Crystal record: Ti8Ge4AlSnPb2 (C2/m)

This crystal was built from Ti2CSn (R-3m) by replacing 50% of the Sn by Pb in an ordered pattern, then replacing C by Ge, then replacing 50% of the Sn by Al in an ordered pattern.

The geometry is from r2SCAN (our DFT code, 500 eV cutoff) under symmetry constraints. Values from the hybrid HSE06 (our DFT code) and PBEsol (VASP) follow a separate relaxation.

Computing times, on virtual CPUs of a shared AMD EPYC server
Method | k-points | One run
r2SCAN (our DFT code) | 5×5×4 | 2.2 min on 1 CPU
r2SCAN (VASP) | 5×5×4 | not given
PBEsol (VASP) | 5×5×4 | not given
r2SCAN+SOC (our DFT code) | 5×5×4 | 85 s on 4 CPUs
HSE06 (our DFT code) | 5×5×4 | 65 s on 8 CPUs
HSE12 (our DFT code) | 5×5×4 | 85 s on 8 CPUs
One run is the wall time to compute the 16-atom cell from scratch, at fixed geometry with those k-points, plus any analysis of its bands, orbitals and charges, which differs between methods.

A machine-learned potential finds that this structure, once disturbed, distorts and gains at least 93 meV per atom. HSE06 tends to make a metal's bands too wide and its moments too large, so a GGA is often nearer to measurement. The density of states is a broadened average over interpolated bands, and can be 20% or more from the value at the Fermi level itself.

Property | r2SCAN | HSE06 | PBEsol
Formation energy (eV/atom) | −0.263 | −0.237 | −0.262
Volume per atom (Å³) | 19.25 | 18.97 | 18.74
Density of states within 0.4 eV of E_F (states/eV per atom) | 0.60 | 0.46 | 0.62

It has no band gap in r2SCAN, and the states at the Fermi level are mainly Ti d. It has none in HSE06 or HSE12 either.

At 0 K, the machine-learned potential MACE-MPA-0 finds it unstable, with imaginary vibration at the zone centre (down to 63i cm⁻¹).

The crystal is monoclinic (C2/m). Its primitive cell in extended XYZ format, in Å:
16
Lattice="-3.5421 -6.1301 0.0029 3.5421 -6.1301 0.0029 0 4.0833 7.0909" pbc="T T T"
Ge -1.771 -1.023 3.547
Ge 1.771 -1.023 3.547
Ge 0 2.042 3.545
Ge 0 -4.088 3.548
Ti 0.019 0.023 5.045
Ti -0.019 -6.107 5.048
Ti -1.771 -3.101 5.026
Ti 1.771 -3.08 5.007
Ti -0.019 -8.2 2.051
Ti 0.019 -2.07 2.048
Ti -1.771 -5.097 2.089
Ti 1.771 -5.075 2.071
Pb 0 0 0
Pb 0 -6.13 0.003
Al 1.771 -3.065 0.001
Sn -1.771 -3.065 0.001